Relaxed structures: FeGeN2

In FeGeN2, every Fe atom was replaced by Mg, Cr, Ni or Sn. Each began in the structure of FeGeN2, and the atoms and the lattice relaxed within its symmetry.

FeGeN2 (P63/mmc), spin-polarized, relaxed in r2SCAN (our DFT code):
{"group": "P6_3/mmc", "cell": {"a": 2.821, "c": 11.803}, "sites": [["Fe", "2a", 0, 0, 0], ["Ge", "2c", "1/3", "2/3", 0.25], ["N", "4f", "1/3", "2/3", 0.0877]]}

FeGeN2 (P63/mmc), spin-polarized, relaxed in OFR2 (VASP):
{"group": "P6_3/mmc", "cell": {"a": 2.817, "c": 11.794}, "sites": [["Fe", "2a", 0, 0, 0], ["Ge", "2c", "1/3", "2/3", 0.25], ["N", "4f", "1/3", "2/3", 0.0874]]}

FeGeN2 (P63/mmc), spin-polarized, relaxed in LDA (CP2K):
{"group": "P6_3/mmc", "cell": {"a": 2.78, "c": 11.667}, "sites": [["Fe", "2a", 0, 0, 0], ["Ge", "2c", "1/3", "2/3", 0.25], ["N", "4f", "1/3", "2/3", 0.0878]]}

MgGeN2 (P63/mmc), unstable to distortion according to a learned potential, relaxed in PBEsol (our DFT code):
{"group": "P6_3/mmc", "cell": {"a": 3.405, "c": 10.98}, "sites": [["Ge", "2c", "1/3", "2/3", 0.25], ["Mg", "2a", 0, 0, 0], ["N", "4f", "1/3", "2/3", 0.0961]]}

MgGeN2 (P63/mmc), unstable to distortion according to a learned potential, relaxed in OFR2 (VASP):
{"group": "P6_3/mmc", "cell": {"a": 3.395, "c": 10.941}, "sites": [["Ge", "2c", "1/3", "2/3", 0.25], ["Mg", "2a", 0, 0, 0], ["N", "4f", "1/3", "2/3", 0.0955]]}

MgGeN2 (P63/mmc), unstable to distortion according to a learned potential, relaxed in HSE06 (our DFT code):
{"group": "P6_3/mmc", "cell": {"a": 3.423, "c": 10.994}, "sites": [["Ge", "2c", "1/3", "2/3", 0.25], ["Mg", "2a", 0, 0, 0], ["N", "4f", "1/3", "2/3", 0.0976]]}

MgGeN2 (P63/mmc), unstable to distortion according to a learned potential, relaxed in LDA (CP2K):
{"group": "P6_3/mmc", "cell": {"a": 3.376, "c": 10.906}, "sites": [["Ge", "2c", "1/3", "2/3", 0.25], ["Mg", "2a", 0, 0, 0], ["N", "4f", "1/3", "2/3", 0.0972]]}

CrGeN2 (P63/mmc), relaxed in PBEsol (our DFT code):
{"group": "P6_3/mmc", "cell": {"a": 2.745, "c": 12.231}, "sites": [["Cr", "2a", 0, 0, 0], ["Ge", "2c", "1/3", "2/3", 0.25], ["N", "4f", "1/3", "2/3", 0.0917]]}

CrGeN2 (P63/mmc), relaxed in OFR2 (VASP):
{"group": "P6_3/mmc", "cell": {"a": 2.758, "c": 12.265}, "sites": [["Cr", "2a", 0, 0, 0], ["Ge", "2c", "1/3", "2/3", 0.25], ["N", "4f", "1/3", "2/3", 0.0919]]}

CrGeN2 (P63/mmc), relaxed in HSE06 (our DFT code):
{"group": "P6_3/mmc", "cell": {"a": 2.736, "c": 12.119}, "sites": [["Cr", "2a", 0, 0, 0], ["Ge", "2c", "1/3", "2/3", 0.25], ["N", "4f", "1/3", "2/3", 0.0923]]}

CrGeN2 (P63/mmc), relaxed in LDA (CP2K):
{"group": "P6_3/mmc", "cell": {"a": 2.722, "c": 12.11}, "sites": [["Cr", "2a", 0, 0, 0], ["Ge", "2c", "1/3", "2/3", 0.25], ["N", "4f", "1/3", "2/3", 0.0922]]}

NiGeN2 (P63/mmc), unstable to distortion according to a learned potential, relaxed in PBEsol (our DFT code):
{"group": "P6_3/mmc", "cell": {"a": 2.888, "c": 11.346}, "sites": [["Ge", "2c", "1/3", "2/3", 0.25], ["N", "4f", "1/3", "2/3", 0.0822], ["Ni", "2a", 0, 0, 0]]}

NiGeN2 (P63/mmc), unstable to distortion according to a learned potential, relaxed in OFR2 (VASP):
{"group": "P6_3/mmc", "cell": {"a": 2.892, "c": 11.384}, "sites": [["Ge", "2c", "1/3", "2/3", 0.25], ["N", "4f", "1/3", "2/3", 0.0826], ["Ni", "2a", 0, 0, 0]]}

NiGeN2 (P63/mmc), unstable to distortion according to a learned potential, relaxed in HSE06 (our DFT code):
{"group": "P6_3/mmc", "cell": {"a": 2.876, "c": 11.277}, "sites": [["Ge", "2c", "1/3", "2/3", 0.25], ["N", "4f", "1/3", "2/3", 0.0831], ["Ni", "2a", 0, 0, 0]]}

NiGeN2 (P63/mmc), unstable to distortion according to a learned potential, relaxed in LDA (CP2K):
{"group": "P6_3/mmc", "cell": {"a": 2.856, "c": 11.232}, "sites": [["Ge", "2c", "1/3", "2/3", 0.25], ["N", "4f", "1/3", "2/3", 0.0826], ["Ni", "2a", 0, 0, 0]]}

SnGeN2 (P63/mmc), unstable to distortion according to a learned potential, relaxed in PBEsol (our DFT code):
{"group": "P6_3/mmc", "cell": {"a": 3.23, "c": 12.021}, "sites": [["Ge", "2c", "1/3", "2/3", 0.25], ["N", "4f", "1/3", "2/3", 0.0922], ["Sn", "2a", 0, 0, 0]]}

SnGeN2 (P63/mmc), unstable to distortion according to a learned potential, relaxed in OFR2 (VASP):
{"group": "P6_3/mmc", "cell": {"a": 3.234, "c": 12.033}, "sites": [["Ge", "2c", "1/3", "2/3", 0.25], ["N", "4f", "1/3", "2/3", 0.092], ["Sn", "2a", 0, 0, 0]]}

SnGeN2 (P63/mmc), unstable to distortion according to a learned potential, relaxed in HSE06 (our DFT code):
{"group": "P6_3/mmc", "cell": {"a": 3.213, "c": 11.95}, "sites": [["Ge", "2c", "1/3", "2/3", 0.25], ["N", "4f", "1/3", "2/3", 0.0924], ["Sn", "2a", 0, 0, 0]]}

SnGeN2 (P63/mmc), unstable to distortion according to a learned potential, relaxed in LDA (CP2K):
{"group": "P6_3/mmc", "cell": {"a": 3.198, "c": 11.864}, "sites": [["Ge", "2c", "1/3", "2/3", 0.25], ["N", "4f", "1/3", "2/3", 0.0922], ["Sn", "2a", 0, 0, 0]]}

MgGeN2 (P63/mmc), held on the lattice of FeGeN2, relaxed in r2SCAN (our DFT code):
{"group": "P6_3/mmc", "cell": {"a": 2.821, "c": 11.803}, "sites": [["Ge", "2c", "1/3", "2/3", 0.25], ["Mg", "2a", 0, 0, 0], ["N", "4f", "1/3", "2/3", 0.1052]]}

MgGeN2 (P63/mmc), held on the lattice of FeGeN2, relaxed in PBEsol (our DFT code):
{"group": "P6_3/mmc", "cell": {"a": 2.805, "c": 11.763}, "sites": [["Ge", "2c", "1/3", "2/3", 0.25], ["Mg", "2a", 0, 0, 0], ["N", "4f", "1/3", "2/3", 0.1042]]}

MgGeN2 (P63/mmc), held on the lattice of FeGeN2, relaxed in OFR2 (VASP):
{"group": "P6_3/mmc", "cell": {"a": 2.817, "c": 11.794}, "sites": [["Ge", "2c", "1/3", "2/3", 0.25], ["Mg", "2a", 0, 0, 0], ["N", "4f", "1/3", "2/3", 0.104]]}

MgGeN2 (P63/mmc), held on the lattice of FeGeN2, relaxed in HSE06 (our DFT code):
{"group": "P6_3/mmc", "cell": {"a": 2.869, "c": 11.517}, "sites": [["Ge", "2c", "1/3", "2/3", 0.25], ["Mg", "2a", 0, 0, 0], ["N", "4f", "1/3", "2/3", 0.106]]}

MgGeN2 (P63/mmc), held on the lattice of FeGeN2, relaxed in LDA (CP2K):
{"group": "P6_3/mmc", "cell": {"a": 2.78, "c": 11.667}, "sites": [["Ge", "2c", "1/3", "2/3", 0.25], ["Mg", "2a", 0, 0, 0], ["N", "4f", "1/3", "2/3", 0.1049]]}
